Relaxed structures: Cu3PSb

In Cu3PSb at 2 GPa, every Cu atom was replaced by Ca, Zn, Cd or Pb. Each began in the structure of Cu3PSb, and the atoms and the lattice relaxed at 2 GPa within its symmetry.

Cu3PSb (P3m1), at 2 GPa, relaxed in PBEsol (VASP):
{"group": "P3m1", "cell": {"a": 3.681, "c": 6.631}, "sites": [["Cu", "1a", 0, 0, 0.9243], ["Cu", "1b", "1/3", "2/3", 0.4403], ["Cu", "1c", "2/3", "1/3", 0.6415], ["P", "1b", "1/3", "2/3", 0.7847], ["Sb", "1c", "2/3", "1/3", 0.2094]]}

Ca3PSb (P3m1), at 2 GPa, relaxed in PBEsol (VASP):
{"group": "P3m1", "cell": {"a": 4.855, "c": 6.773}, "sites": [["Ca", "1a", 0, 0, 0.9821], ["Ca", "1b", "1/3", "2/3", 0.3533], ["Ca", "1c", "2/3", "1/3", 0.6889], ["P", "1b", "1/3", "2/3", 0.7704], ["Sb", "1c", "2/3", "1/3", 0.2053]]}

Zn3PSb (P3m1), at 2 GPa, relaxed in PBEsol (VASP):
{"group": "P3m1", "cell": {"a": 3.924, "c": 6.829}, "sites": [["P", "1b", "1/3", "2/3", 0.7726], ["Sb", "1c", "2/3", "1/3", 0.2157], ["Zn", "1a", 0, 0, 0.9573], ["Zn", "1b", "1/3", "2/3", 0.4211], ["Zn", "1c", "2/3", "1/3", 0.6333]]}

Pb3PSb (P3m1), at 2 GPa, relaxed in PBEsol (VASP):
{"group": "P3m1", "cell": {"a": 4.2, "c": 9.226}, "sites": [["P", "1b", "1/3", "2/3", 0.803], ["Pb", "1a", 0, 0, 0.9742], ["Pb", "1b", "1/3", "2/3", 0.3793], ["Pb", "1c", "2/3", "1/3", 0.648], ["Sb", "1c", "2/3", "1/3", 0.1955]]}
